Relaxed structures: ZrNbCN

The amount of O in ZrNbCN was varied, by putting it in place of one N atom in cells of 36 and 16 atoms. In each cell the atoms and the lattice relaxed.

O substituting for N in ZrNbCN (P3m1), 11.1% O, relaxed in r2SCAN (VASP):
{"group": "R3m", "cell": {"a": 9.406, "c": 16.46}, "sites": [["C", "3a", 0, 0, 0.1715], ["C", "3a", 0, 0, 0.5026], ["C", "3a", 0, 0, 0.8368], ["C", "18c", 0.0005, 0.3335, 0.1701], ["N", "3a", 0, 0, 0.6637], ["N", "3a", 0, 0, 0.997], ["N", "18c", 0.0005, 0.3321, 0.3303], ["Nb", "9b", 0.1084, 0.5542, 0.9126], ["Nb", "9b", 0.11, 0.555, 0.5808], ["Nb", "9b", 0.1111, 0.2222, 0.5814], ["O", "3a", 0, 0, 0.3322], ["Zr", "9b", 0.221, 0.4421, 0.0873], ["Zr", "9b", 0.2217, 0.1108, 0.0842], ["Zr", "9b", 0.222, 0.4441, 0.4183]]}

O substituting for N in ZrNbCN (P3m1), 11.1% O, relaxed in PBEsol (VASP):
{"group": "R3m", "cell": {"a": 9.345, "c": 16.298}, "sites": [["C", "3a", 0, 0, 0.1714], ["C", "3a", 0, 0, 0.503], ["C", "3a", 0, 0, 0.8371], ["C", "18c", 0.0005, 0.3334, 0.1703], ["N", "3a", 0, 0, 0.6634], ["N", "3a", 0, 0, 0.9965], ["N", "18c", 0.0004, 0.3321, 0.3299], ["Nb", "9b", 0.1088, 0.5544, 0.9132], ["Nb", "9b", 0.11, 0.555, 0.5814], ["Nb", "9b", 0.111, 0.5555, 0.2487], ["O", "3a", 0, 0, 0.3316], ["Zr", "9b", 0.2211, 0.4422, 0.0869], ["Zr", "9b", 0.2218, 0.1109, 0.0838], ["Zr", "9b", 0.2221, 0.4441, 0.4179]]}

O substituting for N in ZrNbCN (P3m1), 25% O, relaxed in r2SCAN (VASP):
{"group": "P3m1", "cell": {"a": 6.256, "c": 5.521}, "sites": [["C", "1a", 0, 0, 0.4889], ["C", "3d", 0.0013, 0.5006, 0.4897], ["N", "3d", 0.0012, 0.5006, 0.0096], ["Nb", "1c", "2/3", "1/3", 0.2523], ["Nb", "3d", 0.1688, 0.3376, 0.2624], ["O", "1a", 0, 0, 0.0044], ["Zr", "1b", "1/3", "2/3", 0.7508], ["Zr", "3d", 0.338, 0.169, 0.7395]]}

O substituting for N in ZrNbCN (P3m1), 25% O, relaxed in PBEsol (VASP):
{"group": "P3m1", "cell": {"a": 6.216, "c": 5.465}, "sites": [["C", "1a", 0, 0, 0.5115], ["C", "3d", 0.0011, 0.5006, 0.5109], ["N", "3d", 0.0008, 0.5004, 0.9894], ["Nb", "1c", "2/3", "1/3", 0.7486], ["Nb", "3d", 0.1685, 0.337, 0.7398], ["O", "1a", 0, 0, 0.9937], ["Zr", "1b", "1/3", "2/3", 0.249], ["Zr", "3d", 0.3375, 0.1688, 0.259]]}
